Relaxed structures: Al3BN4

One point defect at a time was put into strained Al3BN4: Al vacancy (site 2 of 2); Al interstitial; Li interstitial. The perfect cell has 32 atoms. Its lattice was held, and the atoms relaxed.

A neutral Al vacancy (site 2 of 2) in Al3BN4 (P-42m), under +2.4% of biaxial strain in the (001) plane, 32-atom cell, spin-polarized, relaxed in PBEsol (VASP):
{"group": "I-42m", "cell": {"a": 8.593, "c": 8.183}, "sites": [["Al", "2a", 0, 0, 0], ["Al", "4c", 0, 0.5, 0], ["Al", "16j", 0.0028, 0.2481, 0.2575], ["B", "8i", 0.2444, 0.2444, 0.9996], ["N", "8i", 0.1319, 0.1319, 0.118], ["N", "8i", 0.1535, 0.1535, 0.6152], ["N", "16j", 0.133, 0.36, 0.8859]]}

A neutral Al interstitial in Al3BN4 (P-42m), under +2.4% of biaxial strain in the (001) plane, 32-atom cell, relaxed in PBEsol (VASP):
33
Lattice="-4.2964 -4.2964 4.0915 4.2964 -4.2964 4.0915 4.2964 4.2964 4.0915" pbc="T T T"
N -1.006 -1.15 1.146
N 1.148 1.133 1.139
B -0.064 -2.114 2.052
Al 2.206 -0.099 2.138
N 0.878 -1.178 3.004
Al 4.247 -4.29 4.095
Al 2.032 -2.182 4.075
Al -0.123 -0.138 4.198
Al 4.399 -0.139 4.201
Al 2.216 2.037 4.192
N 3.076 -1.084 5.1
N 0.897 -3.163 5.206
N 5.139 1.277 5.272
N -1.094 -1.393 5.379
B 5.985 -1.687 5.714
Al 2.015 -4.361 6.095
Al 2.029 -0.014 6.145
Al 6.384 0.222 6.1
B -0.046 -2.284 6.231
Al 3.991 -2.24 6.215
N 0.843 -5.543 6.909
N 3.28 1.131 7.016
N -1.006 -7.401 7.075
N 0.892 -1.193 7.078
N 5.447 -1.191 7.133
N -0.935 -3.234 7.156
N 3.011 -3.384 7.304
Al 2.081 -6.439 7.918
Al 1.999 -2.14 8.228
Al 4.239 -0.015 8.157
N 3.27 -1.215 9.244
N 5.173 -3.181 9.276
B 4.225 -2.172 10.157

A neutral Li interstitial in Al3BN4 (P-42m), under +2.4% of biaxial strain in the (001) plane, 32-atom cell, spin-polarized, relaxed in PBEsol (VASP):
33
Lattice="-4.2964 -4.2964 4.0915 4.2964 -4.2964 4.0915 4.2964 4.2964 4.0915" pbc="T T T"
N -0.998 -1.137 1.099
N -1.05 -3.093 2.959
N 0.984 -1.196 2.952
Al -0.013 -4.205 4.047
Al 2.239 2.135 4.047
Al 2.17 -2.186 4.051
Al -0.034 -0.232 4.156
N 1.012 -3.146 5.191
N 5.253 -3.116 5.188
N 3.328 -1.191 5.188
N -0.943 -1.341 5.288
N 5.104 1.205 5.288
B 4.685 -1.759 5.719
Al 2.064 -4.381 6.148
Al -2.16 -4.306 6.108
B -0.008 -2.212 6.137
Al 2.139 -0.012 6.108
B 4.233 2.141 6.137
N 0.863 -5.582 6.937
N 0.952 -1.164 7.043
N 5.322 -1.123 7.036
N -0.945 -3.199 7.051
N 2.855 -3.59 7.566
Li 4.157 -2.287 7.853
Al 2.098 -6.391 8.157
Al 0.054 -4.347 8.157
Al 1.916 -2.182 8.247
N 5.268 -3.179 9.167
N 3.266 -1.177 9.167
Al 2.148 -4.297 10.05
B 4.252 -2.193 10.193
N 3.296 -3.149 11.057
Al 4.259 -4.274 12.234
